Computed properties of Sn3N4 (R-3m)

Sn3N4 was built from Zr3N4 (R-3m) by replacing Zr by Sn.

Method
The geometry is from r2SCAN (our DFT code, 500 eV cutoff) under symmetry constraints. Single-point runs followed with the hybrid HSE06 (VASP).

Computing times, on virtual CPUs of a shared AMD EPYC server
Method | k-points | One run
r2SCAN (our DFT code) | 9×9×9 | 44 s on 1 CPU
r2SCAN (VASP) | 9×9×9 | not given
LAK (VASP) | 9×9×9 | not given
SCAN0 (VASP) | 5×5×5 | not given
HSE06 (VASP) | 5×5×5 | not given
One run is the wall time to compute the 7-atom cell from scratch, at fixed geometry with those k-points, plus any analysis of its bands, orbitals and charges, which differs between methods.

A machine-learned potential finds that this structure, once disturbed, distorts and gains at least 222 meV per atom.

Structure
The crystal is trigonal (R-3m). Its primitive cell in JSON:
{"lattice_angstrom": [[1.6531, 2.8633, 0.0], [-1.6531, 2.8633, 0.0], [0.0, -1.9088, 9.7233]], "species": ["N", "N", "N", "N", "Sn", "Sn", "Sn"], "fractional": [[0.1251, 0.1251, 0.3752], [0.8749, 0.8749, 0.6248], [0.3741, 0.3741, 0.1222], [0.6259, 0.6259, 0.8778], [0.0, 0.0, 0.0], [0.2317, 0.2317, 0.695], [0.7683, 0.7683, 0.305]]}

Properties
Property | Method and value
Band gap (eV) | r2SCAN gives 0.36, HSE06 gives 0.99
Formation energy (eV/atom) | r2SCAN gives 0.404
Volume per atom (Å³) | r2SCAN gives 13.15
Harmonic-mean electron mass (m_e) | r2SCAN gives 0.072

In r2SCAN the gap is direct; the valence edge is mainly N p; the conduction edge is mainly Sn s and N s. Local-orbital LDA in the program SIESTA disagrees on the formation energy, giving 0.038 eV/atom. SCAN0 typically makes a semiconductor's gap 0.7 eV too wide. The hybrid SCAN0 in the program VASP disagrees on the band gap, giving 1.72 eV.

Experiment
A sample of this composition has been made, with a cell that fits Fd-3m (Shemkunas et al., 2002).

Stability
At 0 K, r2SCAN finds it unstable, with imaginary vibration at the zone centre (down to 81i cm⁻¹). In r2SCAN it is unstable against its elements.